Sc5Ag4Si (P4/mmm)

This crystal was derived from Sc5Ag4Al (P4/mmm) by replacing Al by Si.

Structure relaxed by r2SCAN in our DFT code. Relaxed separately: the hybrid HSE06 (our DFT code) and PBEsol (our DFT code).

Computing times, on virtual CPUs of a shared AMD EPYC server
Method | k-points | One run
r2SCAN (our DFT code) | 9×9×2 | 51 s on 1 CPU
PBEsol (our DFT code) | 9×9×2 | 30 s on 1 CPU
r2SCAN+SOC (our DFT code) | 9×9×2 | 59 s on 2 CPUs
OFR2 (VASP) | 9×9×2 | not given
HSE06 (our DFT code) | 9×9×2 | 42 s on 6 CPUs
One run is the wall time to compute the 10-atom cell from scratch, at fixed geometry with those k-points, plus any analysis of its bands, orbitals and charges, which differs between methods.

r2SCAN: This metal's shear constants change too much with the k-mesh or smearing to give. HSE06 tends to make a metal's bands too wide and its moments too large, so a GGA is often nearer to measurement. The density of states is a broadened average over interpolated bands, and can be 20% or more from the value at the Fermi level itself. A review of the runs doubts the density of states, as the average over energy may be far from the value at the Fermi level itself, and can even change the other way.

Property | Method and value
Formation energy (eV/atom) | r2SCAN gives −0.345, HSE06 gives −0.348, PBEsol gives −0.372
Volume per atom (Å³) | r2SCAN gives 19.54, HSE06 gives 19.76, PBEsol gives 18.96
Bulk modulus (GPa) | r2SCAN gives 90, PBEsol gives 93
Density of states at E_F (states/eV per atom) | r2SCAN gives 0.76, HSE06 gives 0.59, PBEsol gives 0.90
Highest phonon at Γ (cm⁻¹) | HSE06 gives 270, PBEsol gives 273

It has no band gap in r2SCAN, and the states at the Fermi level are mainly Sc d. It has none in HSE06 either.

At 0 K, HSE06 finds almost no stiffness against one strain.

The crystal is tetragonal (P4/mmm). Its primitive cell in JSON:
{"lattice_angstrom": [[0.0, 0.0, 3.4089], [-3.4089, 0.0, 0.0], [0.0, -16.8112, 0.0]], "species": ["Si", "Sc", "Sc", "Sc", "Sc", "Sc", "Ag", "Ag", "Ag", "Ag"], "fractional": [[0.5, 0.5, 0.5], [0.0, 0.0, 0.0], [0.0, 0.0, 0.2035], [0.0, 0.0, 0.7965], [0.0, 0.0, 0.4074], [0.0, 0.0, 0.5926], [0.5, 0.5, 0.1004], [0.5, 0.5, 0.8996], [0.5, 0.5, 0.3052], [0.5, 0.5, 0.6948]]}